Computed properties of Y2AuCuGe2 (P3m1)

The starting structure is a calculated one from the Open Quantum Materials Database.

Method
Structure relaxed by PBEsol in a DFT program. Relaxed separately: the machine-learned potential PET-OMAD-S.

Computing times, on virtual CPUs of a shared AMD EPYC server
Method | k-points | One run
PBEsol | 9×9×5 | 42 s on 1 CPU
r2SCAN | 9×9×5 | 64 s on 1 CPU
HSE06 | 7×7×4 | 97 s on 2 CPUs
PET-OMAD-S | n/a | under 1 s on 1 CPU
One run is the wall time to compute the 6-atom cell from scratch, at fixed geometry with those k-points, plus any analysis of its bands, orbitals and charges, which differs between methods.

The plasma energy is the unscreened one, from the bands' slopes on the Fermi surface, which was sampled on a fine grid of its own, and not on the k-mesh. It is not the plasmon's energy, which is shifted by transitions between bands. Among metals that have been measured, Drude fits to optical data mostly come within 10% of such values for simple and noble metals. They are up to about 40% lower for transition metals and their compounds, and lower still for strongly correlated ones. The mean over directions is a root mean square, and can be far from the value in any one direction: here the values in the basal plane and along c differ by a factor of up to 1.8. Spin-orbit coupling can matter with Au: in tests on metals with 5d elements, it lowered the plasma energy by 5% typically and 17% at most. The product ρλ of resistivity and mean free path follows from the Fermi surface alone, which was sampled on a fine grid of its own, and not on the k-mesh. It assumes one mean free path λ for all electrons, and gives neither ρ nor λ by itself. The smaller it is, the less resistivity a thin film's or wire's surfaces add. As a guide to real films it is rough: among metals that have been measured, fits to resistivity against thickness match it for some, and are larger for most, at times tenfold. The mean over directions is a harmonic one, and can be far from the value in any one direction: here the values in the basal plane and along c differ by a factor of up to 2.4. Spin-orbit coupling can matter with Au: in tests on W and Pt, it raised ρλ by 10 to 25%.

Structure
data_Y2AuCuGe2
_symmetry_space_group_name_H-M 'P3m1'
_symmetry_Int_Tables_number 156
_cell_length_a 4.331
_cell_length_b 4.331
_cell_length_c 7.131
_cell_angle_alpha 90
_cell_angle_beta 90
_cell_angle_gamma 120
loop_
_atom_site_label
_atom_site_fract_x
_atom_site_fract_y
_atom_site_fract_z
Cu1 0.3333 0.6667 0.2072
Ge1 0.3333 0.6667 0.794
Ge2 0.6667 0.3333 0.2736
Y1 0 0 0.0026
Y2 0 0 0.4942
Au1 0.6667 0.3333 0.7092

Properties
Property | Method and value
Formation energy (eV/atom) | PBEsol gives −0.813, PET-OMAD-S gives −0.823
Volume per atom (Å³) | PBEsol gives 19.31, PET-OMAD-S gives 19.30
Drude plasma energy (mean over directions), in eV | PBEsol gives 1.64
Resistivity times mean free path, ρλ (mean over directions), in 10⁻¹⁶ Ω m² | PBEsol gives 83.8

It has no band gap in PBEsol. It has none in HSE06 either.

Stability
At 0 K, PBEsol finds no imaginary vibration in a supercell of 192 atoms.